Crystal record: W3Ir2Ni (P4/mmm)

W3Ir2Ni was modelled from W3Ir2Rh (P4/mmm) by replacing Rh by Ni.

We optimised the atoms and lattice with plane-wave r2SCAN in our DFT code, keeping the symmetry. We then ran RPA@r2SCAN (VASP) on the result. For comparison we relaxed it with the hybrid HSE06 (our DFT code) and PBEsol (our DFT code).

Computing times, on virtual CPUs of a shared AMD EPYC server
Method | k-points | One run
r2SCAN (our DFT code) | 14×14×3 | 43 s on 1 CPU
PBEsol (our DFT code) | 14×14×3 | 23 s on 1 CPU
SCAN+rVV10 (VASP) | 14×14×3 | not given
r2SCAN+rVV10 (our DFT code) | 14×14×3 | 30 s on 1 CPU
HSE06 (our DFT code) | 11×11×3 | 64 s on 4 CPUs
RPA@r2SCAN (VASP) | n/a | not given
PBEsol+DMFT (w2dynamics) | 18×18×4 | not given
One run is the wall time to compute the 6-atom cell from scratch, at fixed geometry with those k-points, plus any analysis of its bands, orbitals and charges, which differs between methods. The RPA's time for a cell covers about twenty starts of its program, on the primitive cell and several k-meshes, which count as one run. DMFT's k-points and times are for primitive cells, which can have fewer atoms, and one run covers its bands and all the iterations of its loop.

The properties listed below are for a state with no moment on Ni. The RPA's numerical error is about 5 meV per atom in a crystal with a clear gap and 15 in one without, or at times three times that, so it doesn't resolve smaller differences. Its formation energies count from magnetic elements whose own energies can be 0.1 to 0.2 eV per atom off. HSE06 tends to make a metal's bands too wide and its moments too large, so a GGA is often nearer to measurement. The density of states is a broadened average over interpolated bands, and can be 20% or more from the value at the Fermi level itself.

The crystal is tetragonal, P4/mmm (No. 123), with a = 2.735 Å, c = 11.486 Å. Its sites are Ni 1d (1/2, 1/2, 1/2); W 1a (0, 0, 0), 2g (0, 0, 0.3428); Ir 2h (1/2, 1/2, 0.1714).

Formation energy (eV/atom): r2SCAN gives −0.127, HSE06 gives −0.119, PBEsol gives −0.157, RPA@r2SCAN gives −0.131
Volume per atom (Å³): r2SCAN gives 14.32, HSE06 gives 14.20, PBEsol gives 14.16
Bulk modulus (GPa): r2SCAN gives 329, HSE06 gives 338, PBEsol gives 333
Density of states at E_F (states/eV per atom): r2SCAN gives 0.62, HSE06 gives 0.43, PBEsol gives 0.65
Shear modulus (GPa): r2SCAN gives 165, HSE06 gives 180, PBEsol gives 168
Debye temperature from elasticity (K): r2SCAN gives 400, HSE06 gives 417, PBEsol gives 403
Highest phonon at Γ (cm⁻¹): PBEsol gives 245

It has no band gap in r2SCAN, and the states at the Fermi level are mainly W d and Ni d. It has none in HSE06 either. Dynamical mean-field theory (PBEsol+DMFT in w2dynamics; U = 8.5 eV and J = 0.93 eV on Ni d) describes the paramagnet at 600 K. Such results depend on U and J. The paramagnet is a Fermi liquid. It has a mass enhancement of 1.1 and no large unscreened d moment.

At 0 K, PBEsol finds no imaginary vibration at the zone centre.